Relaxed structures: Sc2Pt4AlGe

Films of Sc2Pt4AlGe with (010) faces were cut to different thicknesses. Each has the bulk's composition, and bare surfaces. Indices refer to the conventional cell of the ordered crystal (Amm2). The in-plane lattice was held at the bulk's, and all atoms relaxed.

Sc2Pt4AlGe (Amm2), relaxed in PBEsol:
{"group": "Amm2", "cell": {"a": 7.153, "b": 3.512, "c": 10.334}, "sites": [["Al", "2a", 0, 0, 0.2778], ["Ge", "2b", 0.5, 0, 0.7987], ["Pt", "4c", 0.2008, 0, 0.6705], ["Pt", "4c", 0.2966, 0, 0.4095], ["Sc", "2a", 0, 0, 0], ["Sc", "2b", 0.5, 0, 0.0773]]}

The (010) surface of Sc2Pt4AlGe (Amm2), 3.5 Å film, relaxed in r2SCAN:
16
Lattice="10.4377 0 0 0 7.1722 0 0 0 14.7557" pbc="T T F"
Sc 5.001 0 5.738
Ge 8.083 3.586 5.996
Sc 4.028 3.586 6.116
Pt 6.185 2.088 6.714
Pt 6.185 5.084 6.714
Al 1.737 0 6.976
Pt 8.847 1.503 7.261
Pt 8.847 5.669 7.261
Pt 3.628 1.503 7.495
Pt 3.628 5.669 7.495
Al 6.955 0 7.78
Pt 0.967 2.088 8.042
Pt 0.967 5.084 8.042
Sc 9.247 3.586 8.64
Ge 2.864 3.586 8.76
Sc 10.22 0 9.017

The (010) surface of Sc2Pt4AlGe (Amm2), 3.5 Å film, relaxed in PBEsol:
16
Lattice="10.3344 0 0 0 7.1531 0 0 0 14.7557" pbc="T T F"
Ge 7.899 3.577 5.878
Sc 5.017 0 5.955
Sc 3.939 3.577 6.326
Al 1.791 0 6.768
Pt 6.123 2.112 6.954
Pt 6.123 5.041 6.954
Pt 8.768 1.465 7.068
Pt 8.768 5.688 7.068
Pt 3.601 1.465 7.687
Pt 3.601 5.688 7.687
Pt 0.956 2.112 7.801
Pt 0.956 5.041 7.801
Al 6.958 0 7.988
Sc 9.107 3.577 8.429
Sc 10.184 0 8.801
Ge 2.732 3.577 8.878

The (010) surface of Sc2Pt4AlGe (Amm2), 5.3 Å film, relaxed in r2SCAN:
24
Lattice="10.4377 0 0 0 7.1722 0 0 0 16.5113" pbc="T T F"
Al 2.336 0 6.346
Ge 7.232 3.586 6.257
Pt 8.69 1.551 6.571
Pt 0.909 1.995 6.611
Pt 0.909 5.177 6.611
Pt 8.69 5.621 6.571
Sc 5.325 0 6.721
Sc 4.368 3.586 6.709
Sc 0.106 0 8.256
Al 7.741 0 8.256
Pt 3.483 1.448 8.256
Pt 6.209 2.127 8.256
Ge 1.911 3.586 8.256
Sc 9.371 3.586 8.256
Pt 6.209 5.045 8.256
Pt 3.483 5.724 8.256
Sc 5.325 0 9.79
Sc 4.368 3.586 9.802
Pt 8.69 1.551 9.941
Pt 0.909 1.995 9.9
Pt 0.909 5.177 9.9
Pt 8.69 5.621 9.941
Al 2.336 0 10.166
Ge 7.232 3.586 10.254

The (010) surface of Sc2Pt4AlGe (Amm2), 5.3 Å film, relaxed in PBEsol:
24
Lattice="10.3344 0 0 0 7.1531 0 0 0 16.5113" pbc="T T F"
Al 2.304 0 6.331
Ge 7.169 3.577 6.265
Pt 8.605 1.534 6.58
Pt 0.901 2.013 6.622
Pt 0.901 5.14 6.622
Pt 8.605 5.619 6.58
Sc 5.278 0 6.721
Sc 4.306 3.577 6.71
Sc 0.119 0 8.256
Al 7.653 0 8.256
Pt 3.446 1.436 8.256
Pt 6.142 2.127 8.256
Ge 1.913 3.577 8.256
Sc 9.285 3.577 8.256
Pt 6.142 5.026 8.256
Pt 3.446 5.718 8.256
Sc 5.278 0 9.79
Sc 4.306 3.577 9.801
Pt 8.605 1.534 9.931
Pt 0.901 2.013 9.889
Pt 0.901 5.14 9.889
Pt 8.605 5.619 9.931
Al 2.304 0 10.18
Ge 7.169 3.577 10.246

The (010) surface of Sc2Pt4AlGe (Amm2), 7.0 Å film, relaxed in r2SCAN:
32
Lattice="10.4377 0 0 0 7.1722 0 0 0 18.267" pbc="T T F"
Al 2.158 0 6.278
Ge 7.394 3.586 6.263
Sc 4.653 3.586 6.617
Sc 5.615 0 6.732
Pt 0.753 1.935 6.677
Pt 0.753 5.237 6.677
Pt 8.553 1.428 6.763
Pt 8.553 5.744 6.763
Pt 3.513 1.461 7.781
Pt 3.513 5.711 7.781
Ge 2.03 3.586 7.968
Sc 10.413 0 8.307
Pt 6.225 2.139 8.316
Sc 9.36 3.586 8.343
Pt 6.225 5.033 8.316
Al 7.677 0 8.592
Al 2.458 0 9.675
Sc 4.141 3.586 9.924
Sc 5.194 0 9.96
Pt 1.006 2.139 9.951
Pt 1.006 5.033 9.951
Ge 7.249 3.586 10.299
Pt 8.732 1.461 10.486
Pt 8.732 5.711 10.486
Sc 0.396 0 11.535
Pt 3.334 1.428 11.504
Pt 3.334 5.744 11.504
Pt 5.972 1.935 11.59
Sc 9.872 3.586 11.65
Pt 5.972 5.237 11.59
Al 7.377 0 11.989
Ge 2.175 3.586 12.004

The (010) surface of Sc2Pt4AlGe (Amm2), 7.0 Å film, relaxed in PBEsol:
32
Lattice="10.3344 0 0 0 7.1531 0 0 0 18.267" pbc="T T F"
Al 2.113 0 6.277
Ge 7.337 3.577 6.278
Sc 4.611 3.577 6.615
Sc 5.598 0 6.727
Pt 0.736 1.95 6.724
Pt 0.736 5.203 6.724
Pt 8.449 1.404 6.784
Pt 8.449 5.749 6.784
Pt 3.494 1.453 7.778
Pt 3.494 5.7 7.778
Ge 2.041 3.577 7.994
Sc 10.289 0 8.315
Pt 6.162 2.142 8.33
Pt 6.162 5.011 8.33
Sc 9.268 3.577 8.354
Al 7.584 0 8.639
Al 2.417 0 9.628
Pt 0.995 2.142 9.937
Sc 4.101 3.577 9.913
Pt 0.995 5.011 9.937
Sc 5.122 0 9.952
Ge 7.208 3.577 10.273
Pt 8.662 1.453 10.489
Pt 8.662 5.7 10.489
Sc 0.431 0 11.54
Pt 3.282 1.404 11.483
Pt 5.903 1.95 11.543
Pt 5.903 5.203 11.543
Pt 3.282 5.749 11.483
Sc 9.778 3.577 11.652
Al 7.28 0 11.99
Ge 2.17 3.577 11.989

The (010) surface of Sc2Pt4AlGe (Amm2), 8.8 Å film, relaxed in r2SCAN:
40
Lattice="10.4377 0 0 0 7.1722 0 0 0 20.0227" pbc="T T F"
Ge 7.285 3.586 6.231
Al 2.257 0 6.324
Pt 8.676 1.566 6.646
Pt 0.855 1.973 6.597
Pt 0.855 5.199 6.597
Pt 8.676 5.606 6.646
Sc 5.31 0 6.717
Sc 4.46 3.586 6.675
Pt 3.429 1.447 8.067
Ge 2.004 3.586 8.106
Pt 3.429 5.725 8.067
Pt 6.177 2.112 8.185
Pt 6.177 5.06 8.185
Sc 0.094 0 8.299
Al 7.652 0 8.25
Sc 9.532 3.586 8.259
Al 2.426 0 10.011
Sc 5.234 0 10.011
Pt 8.692 1.449 10.011
Pt 1.031 2.13 10.011
Sc 4.288 3.586 10.011
Ge 7.246 3.586 10.011
Pt 1.031 5.042 10.011
Pt 8.692 5.724 10.011
Sc 0.094 0 11.724
Al 7.652 0 11.773
Pt 6.177 2.112 11.838
Sc 9.532 3.586 11.764
Pt 6.177 5.06 11.838
Ge 2.004 3.586 11.917
Pt 3.429 1.447 11.956
Pt 3.429 5.725 11.956
Sc 5.31 0 13.306
Sc 4.46 3.586 13.347
Pt 8.676 1.566 13.376
Pt 0.855 1.973 13.426
Pt 0.855 5.199 13.426
Pt 8.676 5.606 13.376
Al 2.257 0 13.699
Ge 7.285 3.586 13.792

The (010) surface of Sc2Pt4AlGe (Amm2), 8.8 Å film, relaxed in PBEsol:
40
Lattice="10.3344 0 0 0 7.1531 0 0 0 20.0227" pbc="T T F"
Ge 7.222 3.577 6.246
Al 2.234 0 6.315
Pt 0.849 1.992 6.621
Pt 0.849 5.161 6.621
Sc 5.274 0 6.718
Pt 8.583 1.535 6.663
Sc 4.398 3.577 6.682
Pt 8.583 5.618 6.663
Pt 3.4 1.436 8.083
Ge 1.996 3.577 8.138
Pt 3.4 5.717 8.083
Pt 6.113 2.114 8.193
Pt 6.113 5.039 8.193
Sc 0.101 0 8.293
Al 7.562 0 8.284
Sc 9.427 3.577 8.258
Al 2.396 0 10.011
Sc 5.181 0 10.011
Pt 8.621 1.453 10.011
Pt 1.018 2.126 10.011
Sc 4.238 3.577 10.011
Ge 7.175 3.577 10.011
Pt 1.018 5.027 10.011
Pt 8.621 5.7 10.011
Sc 0.101 0 11.73
Al 7.562 0 11.739
Pt 6.113 2.114 11.829
Sc 9.427 3.577 11.764
Pt 6.113 5.039 11.829
Pt 3.4 1.436 11.94
Ge 1.996 3.577 11.884
Pt 3.4 5.717 11.94
Sc 5.274 0 13.305
Sc 4.398 3.577 13.341
Pt 8.583 1.535 13.36
Pt 0.849 1.992 13.402
Pt 0.849 5.161 13.402
Pt 8.583 5.618 13.36
Al 2.234 0 13.708
Ge 7.222 3.577 13.777
